Relaxed structures: WNbO4

Films of WNbO4 with (010) faces were cut to different thicknesses. Each has the bulk's composition, and bare surfaces. Indices refer to the conventional cell of the ordered crystal (Cmmm). On the tetragonal axes of the simpler crystal in which Nb and W aren't told apart, (010) is of the type {110}. The in-plane lattice was held at the bulk's, and all atoms relaxed.

The (010) surface of WNbO4 (Cmmm), 3.5 Å film, relaxed in PBEsol (VASP):
6
Lattice="2.7646 0 0 0 6.9882 0 0 0 15.9832" pbc="T T F"
O 0 0 6.667
W 1.382 0 7.992
O 1.382 1.986 7.992
Nb 0 3.494 7.992
O 1.382 5.002 7.992
O 0 0 9.316

The (010) surface of WNbO4 (Cmmm), 7.0 Å film, relaxed in PBEsol (VASP):
12
Lattice="2.7646 0 0 0 6.9882 0 0 0 19.5031" pbc="T T F"
O 0 0 6.313
W 1.382 0 7.682
O 1.382 2.004 7.924
O 1.382 4.984 7.924
Nb 0 3.494 8.341
O 0 0 9.28
O 0 3.494 10.223
Nb 0 0 11.162
O 1.382 1.49 11.579
O 1.382 5.498 11.579
W 1.382 3.494 11.821
O 0 3.494 13.19

The (010) surface of WNbO4 (Cmmm), 10.6 Å film, relaxed in PBEsol (VASP):
18
Lattice="2.7646 0 0 0 6.9882 0 0 0 23.0231" pbc="T T F"
O 0 0 6.547
W 1.382 0 7.908
O 1.382 1.978 7.918
O 1.382 5.01 7.918
Nb 0 3.494 8.122
O 0 0 9.423
O 0 3.494 10.008
Nb 0 0 11.512
O 1.382 1.535 11.512
W 1.382 3.494 11.512
O 1.382 5.454 11.512
O 0 3.494 13.015
O 0 0 13.6
Nb 0 3.494 14.901
W 1.382 0 15.115
O 1.382 1.978 15.105
O 1.382 5.01 15.105
O 0 0 16.476

The (010) surface of WNbO4 (Cmmm), 14.1 Å film, relaxed in PBEsol (VASP):
24
Lattice="2.7646 0 0 0 6.9882 0 0 0 26.543" pbc="T T F"
O 0 0 6.406
W 1.382 0 7.766
O 1.382 2.001 7.893
O 1.382 4.987 7.893
Nb 0 3.494 8.25
O 0 0 9.297
O 0 3.494 10.117
Nb 0 0 11.317
O 1.382 1.546 11.454
O 1.382 5.442 11.454
W 1.382 3.494 11.69
O 0 3.494 13.147
O 0 0 13.396
W 1.382 0 14.853
O 1.382 1.948 15.089
O 1.382 5.04 15.089
Nb 0 3.494 15.226
O 0 0 16.426
O 0 3.494 17.246
Nb 0 0 18.293
O 1.382 1.493 18.651
O 1.382 5.495 18.651
W 1.382 3.494 18.777
O 0 3.494 20.137
